Crystal record: Ca6SbP5 (P31m)

This crystal was derived from CaP (P-62m) by replacing 16.7% of the P by Sb in an ordered pattern.

Method
We optimised the atoms and lattice with plane-wave r2SCAN in VASP, keeping the symmetry. We then ran the hybrid HSE06 (VASP) on the result. For comparison we relaxed it with PBEsol (VASP).

Computing times, on virtual CPUs of a shared AMD EPYC server
Method | k-points | One run
r2SCAN (VASP) | 5×5×5 | 3.1 min on 4 CPUs
PBEsol (VASP) | 5×5×5 | 3.7 min on 1 CPU
HSE06 (VASP) | 6×6×6 | 66 min on 16 CPUs
HSE06+BSE (VASP) | 5×5×5 | 70 min on 16 CPUs
One run is the wall time to compute the 12-atom cell from scratch, at fixed geometry with those k-points, plus any analysis of its bands, orbitals and charges, which differs between methods. HSE06 (VASP) takes its exact exchange from every second k-point along each axis. The time of a method with +BSE in its name includes its semilocal bands and screening, but not the run whose gap it borrows.

Spin-orbit coupling is left out of the properties listed below, though the crystal holds Sb. The formation energy's elemental references include orthorhombic P. Optical values are for the mean permittivity over polarisations, from direct transitions, broadened by 0.1 eV or more, and lack excitons, local fields and phonons. They have a k-mesh of their own (8×8×8), which can leave them a few per cent off. For HSE06 they come from the transitions of r2SCAN, all moved by the difference between the direct gaps, which can jump by a few tenths of an eV where that gap changes its k-point or its bands. The onset of absorption is not the band gap. In tests on known crystals, it was typically 23% too low in PBEsol and 8% too low in r2SCAN, but 9% too high with the hybrid HSE06.

Properties
Method | Band gap (eV) | Formation energy (eV/atom) | Volume per atom (Å³) | Onset of strong absorption (10 per μm), in eV
r2SCAN | 0.42 | −1.200 | 25.64 | 2.07
HSE06 | 0.82 | n/a | n/a | 2.40
PBEsol | 0.10 | −1.049 | 24.74 | 1.68

In r2SCAN the gap is indirect; the valence edge is mainly P p; the conduction edge is mainly P p, P s and Ca d. Excitons were added by the Bethe-Salpeter equation (HSE06+BSE, in VASP), on r2SCAN bands moved rigidly to the gap of HSE06. In tests, such excitons' binding energies lay 10 to 90% above those of published calculations. The ions are held still. In a polar crystal their screening weakens the real binding, at times severalfold if it is well under 1 eV. In HSE06+BSE, the lowest direct exciton's binding energy is 0.26 eV. The binding energy counts from the smallest direct gap, and that exciton is dark or weak.

Stability
At 0 K, the machine-learned potential PET-OMat-S finds no imaginary vibration in a supercell of 24 atoms. Its r2SCAN energy of mixing from CaP and CaSb in the P-62m structure is +42 meV/atom.

Structure
The crystal is trigonal (P31m). Its primitive cell in fractional coordinates:
a, b, c = 7.807, 7.807, 5.83 Å; α, β, γ = 90°, 90°, 120°
Sb 0 0 0.2969
P 0 0 0.7353
P 0.3333 0.6667 0.1949
P 0.3333 0.6667 0.7978
P 0.6667 0.3333 0.1949
P 0.6667 0.3333 0.7978
Ca 0.3219 0 0.991
Ca 0.6781 0.6781 0.991
Ca 0 0.3219 0.991
Ca 0.6333 0 0.503
Ca 0.3667 0.3667 0.503
Ca 0 0.6333 0.503